Trigonal Sc3YIn2Ga3As9 from first principles

This crystal was modelled from ScInAlN3 (P3m1; itself made from ScN by substitution) by replacing 33.3% of the In by Y in an ordered pattern, then replacing Al by Ga, then replacing N by As.

We optimised the atoms and lattice with plane-wave PBEsol in VASP, keeping the symmetry. For comparison we relaxed it with the machine-learned potential MACE-MPA-0.

Computing times, on virtual CPUs of a shared server
Method | k-points | One run
PBEsol (VASP) | 6×6×4 | 2.8 min on 8 CPUs
MACE-MPA-0 | n/a | under 1 s on 1 CPU
One run is the wall time to compute the 18-atom cell from scratch, at fixed geometry with those k-points, plus any analysis of its bands, orbitals and charges, which differs between methods.

The density of states is a broadened average over interpolated bands, and can be 20% or more from the value at the Fermi level itself.

The crystal is trigonal (P31m). Its primitive cell in fractional coordinates:
a, b, c = 6.667, 6.667, 9.698 Å; α, β, γ = 90°, 90°, 60°
As 0 0.6593 0.1798
As 0.3407 0 0.1798
As 0.6593 0.3407 0.1798
As 0 0 0.5102
As 0.3333 0.3333 0.5064
As 0.6667 0.6667 0.5064
As 0.3323 0.6677 0.8109
As 0.6677 0 0.8109
As 0 0.3323 0.8109
Ga 0 0.6635 0.6615
Ga 0.3365 0 0.6615
Ga 0.6635 0.3365 0.6615
Sc 0.3309 0.6691 0.3415
Sc 0.6691 0 0.3415
Sc 0 0.3309 0.3415
Y 0 0 0.0075
In 0.3333 0.3333 0.9941
In 0.6667 0.6667 0.9941

Formation energy (eV/atom): PBEsol gives −0.536, MACE-MPA-0 gives −0.530
Volume per atom (Å³): PBEsol gives 20.74, MACE-MPA-0 gives 21.37
Bulk modulus (GPa): MACE-MPA-0 gives 72
Density of states within 0.4 eV of E_F (states/eV per atom): PBEsol gives 0.36

It has no band gap in PBEsol.

At 0 K, MACE-MPA-0 finds no imaginary vibration in a supercell of 72 atoms.